Relaxed structures: HfH2

One point defect at a time was put into HfH2: H vacancy; Hf interstitial; N interstitial. The perfect cell has 24 atoms. Its lattice was held, and the atoms relaxed.

HfH2 (I4/mmm), relaxed in r2SCAN:
{"group": "I4/mmm", "cell": {"a": 3.468, "c": 4.297}, "sites": [["H", "4d", 0, 0.5, 0.25], ["Hf", "2a", 0, 0, 0]]}

A neutral H vacancy in HfH2 (I4/mmm), 24-atom cell, relaxed in r2SCAN:
{"group": "I-4m2", "cell": {"a": 6.937, "c": 8.595}, "sites": [["H", "2b", 0, 0, 0.5], ["H", "2c", 0, 0.5, 0.25], ["H", "2d", 0, 0.5, 0.75], ["H", "4e", 0, 0, 0.2482], ["H", "4f", 0, 0.5, 0.5009], ["H", "8g", 0.2488, 0.2488, 0.5], ["H", "8h", 0.2495, 0.2505, 0.25], ["Hf", "8i", 0, 0.2462, 0.1216], ["Hf", "8i", 0, 0.2493, 0.6264]]}

A neutral H vacancy in HfH2 (I4/mmm), 24-atom cell, relaxed in PBEsol:
{"group": "I-4m2", "cell": {"a": 6.932, "c": 8.463}, "sites": [["H", "2b", 0, 0, 0.5], ["H", "2c", 0, 0.5, 0.25], ["H", "2d", 0, 0.5, 0.75], ["H", "4e", 0, 0, 0.2477], ["H", "4f", 0, 0.5, 0.5011], ["H", "8g", 0.2487, 0.2487, 0.5], ["H", "8h", 0.2491, 0.2509, 0.25], ["Hf", "8i", 0, 0.2466, 0.1215], ["Hf", "8i", 0, 0.2493, 0.6267]]}

A neutral Hf interstitial in HfH2 (I4/mmm), 24-atom cell, relaxed in r2SCAN:
{"group": "Fmmm", "cell": {"a": 8.595, "b": 9.81, "c": 9.81}, "sites": [["H", "32p", 0.1251, 0.126, 0.3797], ["H", "32p", 0.1464, 0.1465, 0.1429], ["Hf", "4b", 0, 0, 0.5], ["Hf", "8c", 0, 0.25, 0.25], ["Hf", "8d", 0.25, 0, 0.25], ["Hf", "8e", 0.25, 0.25, 0], ["Hf", "8i", 0, 0, 0.113]]}

A neutral Hf interstitial in HfH2 (I4/mmm), 24-atom cell, relaxed in PBEsol:
{"group": "Fmmm", "cell": {"a": 8.463, "b": 9.804, "c": 9.804}, "sites": [["H", "32p", 0.125, 0.1257, 0.379], ["H", "32p", 0.1475, 0.1465, 0.1428], ["Hf", "4b", 0, 0, 0.5], ["Hf", "8c", 0, 0.25, 0.25], ["Hf", "8d", 0.25, 0, 0.25], ["Hf", "8e", 0.25, 0.25, 0], ["Hf", "8i", 0, 0, 0.1128]]}

A neutral N interstitial in HfH2 (I4/mmm), 24-atom cell, relaxed in r2SCAN:
{"group": "I4/mmm", "cell": {"a": 6.937, "c": 8.595}, "sites": [["H", "16n", 0, 0.2467, 0.3795], ["H", "16n", 0, 0.2676, 0.1363], ["Hf", "4d", 0, 0.5, 0.25], ["Hf", "4e", 0, 0, 0.2493], ["Hf", "8h", 0.2437, 0.2437, 0], ["N", "2a", 0, 0, 0]]}

A neutral N interstitial in HfH2 (I4/mmm), 24-atom cell, relaxed in PBEsol:
{"group": "I4/mmm", "cell": {"a": 6.932, "c": 8.463}, "sites": [["H", "16n", 0, 0.248, 0.3803], ["H", "16n", 0, 0.2649, 0.1379], ["Hf", "4d", 0, 0.5, 0.25], ["Hf", "4e", 0, 0, 0.2518], ["Hf", "8h", 0.2422, 0.2422, 0], ["N", "2a", 0, 0, 0]]}
